Ta3FePd (Cmme)

Ta3FePd was modelled from Ta3Ni2 (I4/mmm) by making a 2 + 2 superlattice of Ni and Fe (110) planes, then replacing Ni by Pd.

Method
We optimised the atoms and lattice with plane-wave r2SCAN, keeping the symmetry. We then ran the hybrid HSE06 on the result. For comparison we relaxed it with PBEsol.

Computing times, on virtual CPUs of a shared AMD EPYC server
Method | k-points | One run
r2SCAN | 7×7×4 | 2.2 min on 6 CPUs
PBEsol | 7×7×4 | 2.4 min on 4 CPUs
HSE06 | 7×7×4 | 4.4 min on 16 CPUs
One run is the wall time to compute the 20-atom cell from scratch, at fixed geometry with those k-points, plus any analysis of its bands, orbitals and charges, which differs between methods.

r2SCAN tends to overstate a metal's moments. HSE06 tends to make a metal's bands too wide and its moments too large, so a GGA is often nearer to measurement. The density of states is a broadened average over interpolated bands, and can be 20% or more from the value at the Fermi level itself. The spins were started parallel, and another order may lie lower.

Structure
The crystal is orthorhombic (Cmme). Its primitive cell in extended XYZ format, in Å:
20
Lattice="4.573 0 0 -2.2865 7.7231 0 0 0 9.1551" pbc="T T T"
Fe 0 3.159 0.105
Fe 2.287 3.159 2.184
Fe 2.287 4.564 0.105
Fe 0 4.564 2.184
Pd 0 3.117 4.514
Pd 2.287 3.117 6.93
Pd 2.287 4.606 4.514
Pd 0 4.606 6.93
Ta 0 0 9.143
Ta 0 0 4.593
Ta 2.287 0 2.301
Ta 2.287 0 6.85
Ta 0 6.028 0.033
Ta 0 6.028 4.558
Ta 2.287 6.028 2.256
Ta 2.287 6.028 6.886
Ta 2.287 1.695 0.033
Ta 2.287 1.695 4.558
Ta 0 1.695 2.256
Ta 0 1.695 6.886

Properties
Method | Formation energy (eV/atom) | Spin moment per atom (μB) | Volume per atom (Å³) | Density of states within 0.4 eV of E_F (states/eV per atom)
r2SCAN | −0.115 | 0.37 | 16.17 | 0.81
HSE06 | n/a | 0.40 | n/a | 0.64
PBEsol | −0.134 | 0.32 | 15.73 | 0.85

It has no band gap in r2SCAN, and the states at the Fermi level are mainly Ta d and Fe d. It has none in HSE06 either.

Stability
At 0 K, the machine-learned potential MACE-MPA-0 finds no imaginary vibration in a supercell of 80 atoms.